Relaxed structures: Ba2InO4

In Ba2InO4, every In atom was replaced by Sc, Ga or Y. Each began in the structure of Ba2InO4, and the atoms and the lattice relaxed within its symmetry.

Ba2InO4 (I4/mmm), relaxed in LDA (VASP):
{"group": "I4/mmm", "cell": {"a": 4.163, "c": 12.978}, "sites": [["Ba", "4e", 0, 0, 0.3562], ["In", "2a", 0, 0, 0], ["O", "4c", 0, 0.5, 0], ["O", "4e", 0, 0, 0.1642]]}

Ba2InO4 (I4/mmm), relaxed in vdW-DF2 (VASP):
{"group": "I4/mmm", "cell": {"a": 4.345, "c": 13.7}, "sites": [["Ba", "4e", 0, 0, 0.3564], ["In", "2a", 0, 0, 0], ["O", "4c", 0, 0.5, 0], ["O", "4e", 0, 0, 0.1642]]}

Ba2InO4 (I4/mmm), relaxed in r2SCAN+SOC (our DFT code):
{"group": "I4/mmm", "cell": {"a": 4.223, "c": 13.235}, "sites": [["Ba", "4e", 0, 0, 0.356], ["In", "2a", 0, 0, 0], ["O", "4c", 0, 0.5, 0], ["O", "4e", 0, 0, 0.1623]]}

Ba2InO4 (I4/mmm), relaxed in HSEsol (our DFT code):
{"group": "I4/mmm", "cell": {"a": 4.175, "c": 13.067}, "sites": [["Ba", "4e", 0, 0, 0.3565], ["In", "2a", 0, 0, 0], ["O", "4c", 0, 0.5, 0], ["O", "4e", 0, 0, 0.1621]]}

Ba2InO4 (I4/mmm), relaxed in AM05 (SIESTA):
{"group": "I4/mmm", "cell": {"a": 4.244, "c": 13.271}, "sites": [["Ba", "4e", 0, 0, 0.3579], ["In", "2a", 0, 0, 0], ["O", "4c", 0, 0.5, 0], ["O", "4e", 0, 0, 0.1645]]}

Ba2ScO4 (I4/mmm), relaxed in LDA (VASP):
{"group": "I4/mmm", "cell": {"a": 4.094, "c": 13.041}, "sites": [["Ba", "4e", 0, 0, 0.357], ["O", "4c", 0, 0.5, 0], ["O", "4e", 0, 0, 0.1609], ["Sc", "2a", 0, 0, 0]]}

Ba2ScO4 (I4/mmm), relaxed in vdW-DF2 (VASP):
{"group": "I4/mmm", "cell": {"a": 4.245, "c": 13.726}, "sites": [["Ba", "4e", 0, 0, 0.3563], ["O", "4c", 0, 0.5, 0], ["O", "4e", 0, 0, 0.1595], ["Sc", "2a", 0, 0, 0]]}

Ba2ScO4 (I4/mmm), relaxed in r2SCAN+SOC (our DFT code):
{"group": "I4/mmm", "cell": {"a": 4.163, "c": 13.334}, "sites": [["Ba", "4e", 0, 0, 0.357], ["O", "4c", 0, 0.5, 0], ["O", "4e", 0, 0, 0.1595], ["Sc", "2a", 0, 0, 0]]}

Ba2ScO4 (I4/mmm), relaxed in HSE06 (our DFT code):
{"group": "I4/mmm", "cell": {"a": 4.167, "c": 13.23}, "sites": [["Ba", "4e", 0, 0, 0.3573], ["O", "4c", 0, 0.5, 0], ["O", "4e", 0, 0, 0.16], ["Sc", "2a", 0, 0, 0]]}

Ba2ScO4 (I4/mmm), relaxed in HSEsol (our DFT code):
{"group": "I4/mmm", "cell": {"a": 4.125, "c": 13.087}, "sites": [["Ba", "4e", 0, 0, 0.3572], ["O", "4c", 0, 0.5, 0], ["O", "4e", 0, 0, 0.1605], ["Sc", "2a", 0, 0, 0]]}

Ba2ScO4 (I4/mmm), relaxed in AM05 (SIESTA):
{"group": "I4/mmm", "cell": {"a": 4.142, "c": 13.31}, "sites": [["Ba", "4e", 0, 0, 0.3578], ["O", "4c", 0, 0.5, 0], ["O", "4e", 0, 0, 0.1593], ["Sc", "2a", 0, 0, 0]]}

Ba2GaO4 (I4/mmm), relaxed in LDA (VASP):
{"group": "I4/mmm", "cell": {"a": 3.954, "c": 12.951}, "sites": [["Ba", "4e", 0, 0, 0.3572], ["Ga", "2a", 0, 0, 0], ["O", "4c", 0, 0.5, 0], ["O", "4e", 0, 0, 0.1538]]}

Ba2GaO4 (I4/mmm), relaxed in vdW-DF2 (VASP):
{"group": "I4/mmm", "cell": {"a": 4.15, "c": 13.541}, "sites": [["Ba", "4e", 0, 0, 0.3575], ["Ga", "2a", 0, 0, 0], ["O", "4c", 0, 0.5, 0], ["O", "4e", 0, 0, 0.1534]]}

Ba2GaO4 (I4/mmm), relaxed in r2SCAN+SOC (our DFT code):
{"group": "I4/mmm", "cell": {"a": 4.024, "c": 13.202}, "sites": [["Ba", "4e", 0, 0, 0.3579], ["Ga", "2a", 0, 0, 0], ["O", "4c", 0, 0.5, 0], ["O", "4e", 0, 0, 0.1514]]}

Ba2GaO4 (I4/mmm), relaxed in HSEsol (our DFT code):
{"group": "I4/mmm", "cell": {"a": 3.991, "c": 12.948}, "sites": [["Ba", "4e", 0, 0, 0.3579], ["Ga", "2a", 0, 0, 0], ["O", "4c", 0, 0.5, 0], ["O", "4e", 0, 0, 0.1521]]}

Ba2GaO4 (I4/mmm), relaxed in AM05 (SIESTA):
{"group": "I4/mmm", "cell": {"a": 4.033, "c": 13.175}, "sites": [["Ba", "4e", 0, 0, 0.3589], ["Ga", "2a", 0, 0, 0], ["O", "4c", 0, 0.5, 0], ["O", "4e", 0, 0, 0.1531]]}

Ba2YO4 (I4/mmm), unstable to distortion according to a learned potential, relaxed in PBEsol (our DFT code):
{"group": "I4/mmm", "cell": {"a": 4.355, "c": 13.239}, "sites": [["Ba", "4e", 0, 0, 0.3565], ["O", "4c", 0, 0.5, 0], ["O", "4e", 0, 0, 0.1695], ["Y", "2a", 0, 0, 0]]}

Ba2YO4 (I4/mmm), unstable to distortion according to a learned potential, relaxed in LDA (VASP):
{"group": "I4/mmm", "cell": {"a": 4.306, "c": 13.117}, "sites": [["Ba", "4e", 0, 0, 0.3564], ["O", "4c", 0, 0.5, 0], ["O", "4e", 0, 0, 0.1695], ["Y", "2a", 0, 0, 0]]}

Ba2YO4 (I4/mmm), unstable to distortion according to a learned potential, relaxed in vdW-DF2 (VASP):
{"group": "I4/mmm", "cell": {"a": 4.474, "c": 13.803}, "sites": [["Ba", "4e", 0, 0, 0.3558], ["O", "4c", 0, 0.5, 0], ["O", "4e", 0, 0, 0.1682], ["Y", "2a", 0, 0, 0]]}

Ba2YO4 (I4/mmm), unstable to distortion according to a learned potential, relaxed in r2SCAN+SOC (our DFT code):
{"group": "I4/mmm", "cell": {"a": 4.387, "c": 13.388}, "sites": [["Ba", "4e", 0, 0, 0.3563], ["O", "4c", 0, 0.5, 0], ["O", "4e", 0, 0, 0.1688], ["Y", "2a", 0, 0, 0]]}

Ba2YO4 (I4/mmm), unstable to distortion according to a learned potential, relaxed in HSE06 (our DFT code):
{"group": "I4/mmm", "cell": {"a": 4.396, "c": 13.277}, "sites": [["Ba", "4e", 0, 0, 0.3569], ["O", "4c", 0, 0.5, 0], ["O", "4e", 0, 0, 0.1698], ["Y", "2a", 0, 0, 0]]}

Ba2YO4 (I4/mmm), unstable to distortion according to a learned potential, relaxed in HSEsol (our DFT code):
{"group": "I4/mmm", "cell": {"a": 4.348, "c": 13.147}, "sites": [["Ba", "4e", 0, 0, 0.3571], ["O", "4c", 0, 0.5, 0], ["O", "4e", 0, 0, 0.1698], ["Y", "2a", 0, 0, 0]]}

Ba2YO4 (I4/mmm), unstable to distortion according to a learned potential, relaxed in AM05 (SIESTA):
{"group": "I4/mmm", "cell": {"a": 4.362, "c": 13.386}, "sites": [["Ba", "4e", 0, 0, 0.357], ["O", "4c", 0, 0.5, 0], ["O", "4e", 0, 0, 0.1682], ["Y", "2a", 0, 0, 0]]}

Ba2YO4 (I4/mmm), held on the lattice of Ba2InO4, relaxed in r2SCAN (our DFT code):
{"group": "I4/mmm", "cell": {"a": 4.223, "c": 13.272}, "sites": [["Ba", "4e", 0, 0, 0.3545], ["O", "4c", 0, 0.5, 0], ["O", "4e", 0, 0, 0.169], ["Y", "2a", 0, 0, 0]]}

Ba2YO4 (I4/mmm), held on the lattice of Ba2InO4, relaxed in PBEsol (our DFT code):
{"group": "I4/mmm", "cell": {"a": 4.208, "c": 13.101}, "sites": [["Ba", "4e", 0, 0, 0.3549], ["O", "4c", 0, 0.5, 0], ["O", "4e", 0, 0, 0.1697], ["Y", "2a", 0, 0, 0]]}

Ba2YO4 (I4/mmm), held on the lattice of Ba2InO4, relaxed in LDA (VASP):
{"group": "I4/mmm", "cell": {"a": 4.163, "c": 12.975}, "sites": [["Ba", "4e", 0, 0, 0.3549], ["O", "4c", 0, 0.5, 0], ["O", "4e", 0, 0, 0.1696], ["Y", "2a", 0, 0, 0]]}

Ba2YO4 (I4/mmm), held on the lattice of Ba2InO4, relaxed in vdW-DF2 (VASP):
{"group": "I4/mmm", "cell": {"a": 4.344, "c": 13.701}, "sites": [["Ba", "4e", 0, 0, 0.3545], ["O", "4c", 0, 0.5, 0], ["O", "4e", 0, 0, 0.1685], ["Y", "2a", 0, 0, 0]]}

Ba2YO4 (I4/mmm), held on the lattice of Ba2InO4, relaxed in r2SCAN+SOC (our DFT code):
{"group": "I4/mmm", "cell": {"a": 4.223, "c": 13.234}, "sites": [["Ba", "4e", 0, 0, 0.3544], ["O", "4c", 0, 0.5, 0], ["O", "4e", 0, 0, 0.1691], ["Y", "2a", 0, 0, 0]]}

Ba2YO4 (I4/mmm), held on the lattice of Ba2InO4, relaxed in HSE06 (our DFT code):
{"group": "I4/mmm", "cell": {"a": 4.22, "c": 13.202}, "sites": [["Ba", "4e", 0, 0, 0.3545], ["O", "4c", 0, 0.5, 0], ["O", "4e", 0, 0, 0.1693], ["Y", "2a", 0, 0, 0]]}

Ba2YO4 (I4/mmm), held on the lattice of Ba2InO4, relaxed in HSEsol (our DFT code):
{"group": "I4/mmm", "cell": {"a": 4.175, "c": 13.067}, "sites": [["Ba", "4e", 0, 0, 0.3545], ["O", "4c", 0, 0.5, 0], ["O", "4e", 0, 0, 0.1693], ["Y", "2a", 0, 0, 0]]}

Ba2YO4 (I4/mmm), held on the lattice of Ba2InO4, relaxed in AM05 (SIESTA):
{"group": "I4/mmm", "cell": {"a": 4.244, "c": 13.273}, "sites": [["Ba", "4e", 0, 0, 0.3557], ["O", "4c", 0, 0.5, 0], ["O", "4e", 0, 0, 0.1684], ["Y", "2a", 0, 0, 0]]}
